Relaxed structures: Hf2CuAs4

One point defect at a time was put into Hf2CuAs4: Cu vacancy; As-on-Cu antisite. The perfect cell has 28 atoms. Its lattice was held, and the atoms relaxed.

A neutral Cu vacancy in Hf2CuAs4 (P-4m2), 28-atom cell, relaxed in r2SCAN:
{"group": "I-4m2", "cell": {"a": 7.484, "c": 18.223}, "sites": [["As", "2c", 0, 0.5, 0.25], ["As", "2d", 0, 0.5, 0.75], ["As", "4e", 0, 0, 0.2498], ["As", "8h", 0.2493, 0.2507, 0.25], ["As", "8i", 0, 0.246, 0.4221], ["As", "8i", 0, 0.2485, 0.9178], ["Cu", "2a", 0, 0, 0], ["Cu", "4f", 0, 0.5, 0.5013], ["Hf", "8i", 0, 0.2486, 0.6316], ["Hf", "8i", 0, 0.2571, 0.1334]]}

A neutral Cu vacancy in Hf2CuAs4 (P-4m2), 28-atom cell, relaxed in PBEsol:
{"group": "I-4m2", "cell": {"a": 7.479, "c": 17.761}, "sites": [["As", "2c", 0, 0.5, 0.25], ["As", "2d", 0, 0.5, 0.75], ["As", "4e", 0, 0, 0.2504], ["As", "8h", 0.2489, 0.2511, 0.75], ["As", "8i", 0, 0.2417, 0.9253], ["As", "8i", 0, 0.2478, 0.4176], ["Cu", "2b", 0, 0, 0.5], ["Cu", "4f", 0, 0.5, 0.0014], ["Hf", "8i", 0, 0.2484, 0.1298], ["Hf", "8i", 0, 0.2572, 0.6313]]}

A neutral As-on-Cu antisite in Hf2CuAs4 (P-4m2), 28-atom cell, relaxed in r2SCAN:
{"group": "I-4m2", "cell": {"a": 7.484, "c": 18.223}, "sites": [["As", "2a", 0, 0, 0], ["As", "2c", 0, 0.5, 0.25], ["As", "2d", 0, 0.5, 0.75], ["As", "4e", 0, 0, 0.2496], ["As", "8h", 0.2498, 0.2502, 0.75], ["As", "8i", 0, 0.2528, 0.419], ["As", "8i", 0, 0.2581, 0.9092], ["Cu", "2b", 0, 0, 0.5], ["Cu", "4f", 0, 0.5, 0.5031], ["Hf", "8i", 0, 0.245, 0.6369], ["Hf", "8i", 0, 0.255, 0.1377]]}

A neutral As-on-Cu antisite in Hf2CuAs4 (P-4m2), 28-atom cell, relaxed in PBEsol:
{"group": "I-4m2", "cell": {"a": 7.479, "c": 17.761}, "sites": [["As", "2a", 0, 0, 0], ["As", "2c", 0, 0.5, 0.25], ["As", "2d", 0, 0.5, 0.75], ["As", "4e", 0, 0, 0.2491], ["As", "8h", 0.2498, 0.2502, 0.25], ["As", "8i", 0, 0.253, 0.4196], ["As", "8i", 0, 0.2593, 0.9076], ["Cu", "2b", 0, 0, 0.5], ["Cu", "4f", 0, 0.5, 0.5037], ["Hf", "8i", 0, 0.2441, 0.6349], ["Hf", "8i", 0, 0.2545, 0.1349]]}
